Relaxed structures: YScIn2N4

In YScIn2N4, every In atom was replaced by Al or Ga. Each began in the structure of YScIn2N4, and the atoms and the lattice relaxed within its symmetry.

YScIn2N4 (P4mm), relaxed in PBEsol (VASP):
{"group": "P4mm", "cell": {"a": 3.32, "c": 9.233}, "sites": [["In", "1a", 0, 0, 0.5064], ["In", "1b", 0.5, 0.5, 0.7545], ["N", "1a", 0, 0, 0.2371], ["N", "1a", 0, 0, 0.7519], ["N", "1b", 0.5, 0.5, 0.508], ["N", "1b", 0.5, 0.5, 0.998], ["Sc", "1a", 0, 0, 0.9945], ["Y", "1b", 0.5, 0.5, 0.2496]]}

YScGa2N4 (P4mm), unstable to distortion according to a learned potential, relaxed in PBEsol (VASP):
{"group": "P4mm", "cell": {"a": 3.265, "c": 8.544}, "sites": [["Ga", "1a", 0, 0, 0.5108], ["Ga", "1b", 0.5, 0.5, 0.7489], ["N", "1a", 0, 0, 0.2552], ["N", "1a", 0, 0, 0.7385], ["N", "1b", 0.5, 0.5, 0.5232], ["N", "1b", 0.5, 0.5, 0.9832], ["Sc", "1a", 0, 0, 0.9794], ["Y", "1b", 0.5, 0.5, 0.2607]]}

YScGa2N4 (P4mm), held on the lattice of YScIn2N4, relaxed in r2SCAN (VASP):
{"group": "P4mm", "cell": {"a": 3.339, "c": 9.279}, "sites": [["Ga", "1a", 0, 0, 0.5356], ["Ga", "1b", 0.5, 0.5, 0.7525], ["N", "1a", 0, 0, 0.2299], ["N", "1a", 0, 0, 0.7428], ["N", "1b", 0.5, 0.5, 0.5269], ["N", "1b", 0.5, 0.5, 0.973], ["Sc", "1a", 0, 0, 0.9809], ["Y", "1b", 0.5, 0.5, 0.2584]]}

YScGa2N4 (P4mm), held on the lattice of YScIn2N4, relaxed in PBEsol (VASP):
{"group": "P4mm", "cell": {"a": 3.32, "c": 9.233}, "sites": [["Ga", "1a", 0, 0, 0.5342], ["Ga", "1b", 0.5, 0.5, 0.7534], ["N", "1a", 0, 0, 0.2284], ["N", "1a", 0, 0, 0.7431], ["N", "1b", 0.5, 0.5, 0.5256], ["N", "1b", 0.5, 0.5, 0.9754], ["Sc", "1a", 0, 0, 0.9827], ["Y", "1b", 0.5, 0.5, 0.2572]]}
